Relaxed structures: V2O3

The amount of H in V2O3 was varied, by putting it in place of one O atom in cells of 20 and 10 atoms. In each cell the atoms and the lattice relaxed.

H substituting for O in V2O3 (R-3c), 8.33% H, spin-polarized, relaxed in r2SCAN:
{"group": "C2", "cell": {"a": 8.605, "b": 5.025, "c": 9.73, "beta": 107.32}, "sites": [["H", "2b", 0, 0.1846, 0.5], ["O", "2a", 0, 0.686, 0], ["O", "4c", 0.0924, 0.5253, 0.7477], ["O", "4c", 0.093, 0.0302, 0.2512], ["O", "4c", 0.1546, 0.7239, 0.4996], ["O", "4c", 0.1567, 0.2188, 0.0023], ["O", "4c", 0.2494, 0.0649, 0.7457], ["V", "4c", 0.048, 0.3757, 0.1458], ["V", "4c", 0.0514, 0.8704, 0.6491], ["V", "4c", 0.2018, 0.8729, 0.1034], ["V", "4c", 0.2025, 0.3827, 0.6052]]}

H substituting for O in V2O3 (R-3c), 8.33% H, spin-polarized, relaxed in PBEsol (doubtful):
{"group": "C2", "cell": {"a": 8.247, "b": 4.768, "c": 9.832, "beta": 106.66}, "sites": [["H", "2a", 0, 0.4375, 0], ["O", "2b", 0, 0.9523, 0.5], ["O", "4c", 0.0848, 0.7901, 0.2478], ["O", "4c", 0.091, 0.2867, 0.7519], ["O", "4c", 0.1603, 0.9511, 0.998], ["O", "4c", 0.1627, 0.4635, 0.5007], ["O", "4c", 0.2456, 0.2991, 0.2469], ["V", "4c", 0.0373, 0.134, 0.1305], ["V", "4c", 0.0463, 0.6294, 0.6361], ["V", "4c", 0.2009, 0.6252, 0.1131], ["V", "4c", 0.2075, 0.1258, 0.6161]]}

H substituting for O in V2O3 (R-3c), 8.33% H, spin-polarized, relaxed in HSE06:
{"group": "C2", "cell": {"a": 8.783, "b": 5.027, "c": 9.598, "beta": 107.61}, "sites": [["H", "2a", 0, 0.4354, 0], ["O", "2b", 0, 0.9282, 0.5], ["O", "4c", 0.097, 0.2814, 0.7526], ["O", "4c", 0.0983, 0.7701, 0.2484], ["O", "4c", 0.1525, 0.4736, 0.5013], ["O", "4c", 0.1553, 0.9656, 0.9955], ["O", "4c", 0.2495, 0.3256, 0.2476], ["V", "4c", 0.0504, 0.6247, 0.6523], ["V", "4c", 0.0516, 0.1197, 0.1459], ["V", "4c", 0.1984, 0.1254, 0.5983], ["V", "4c", 0.2026, 0.6321, 0.1034]]}

H substituting for O in V2O3 (R-3c), 16.7% H, spin-polarized, relaxed in r2SCAN:
10
Lattice="5.1041 -0.0019 -0.0011 2.5537 -4.2964 -0.0415 0 2.8183 -4.5636" pbc="T T T"
V 2.537 1.431 -4.401
O 4.316 1.294 -3.468
O 4.313 -1.355 -3.402
H 1.54 -0.03 -3.434
V 2.538 -1.489 -2.468
V 5.086 -0.005 -2.077
O 6.044 -1.441 -1.155
O 3.297 -0.079 -1.197
O 3.298 -2.799 -1.109
V 5.088 -2.877 -0.227

H substituting for O in V2O3 (R-3c), 16.7% H, spin-polarized, relaxed in PBEsol (doubtful):
10
Lattice="4.7476 -0.0004 -0.0003 2.3742 -4.1206 -0.0567 0.0001 2.6878 -4.663" pbc="T T T"
V 2.358 1.304 -4.563
O 3.94 -1.386 -3.529
H 1.463 -0.04 -3.516
O 3.94 1.306 -3.503
V 2.358 -1.383 -2.469
V 4.759 0.02 -2.255
O 3.129 -2.707 -1.198
O 5.558 -1.384 -1.185
O 3.129 -0.06 -1.172
V 4.759 -2.788 -0.114
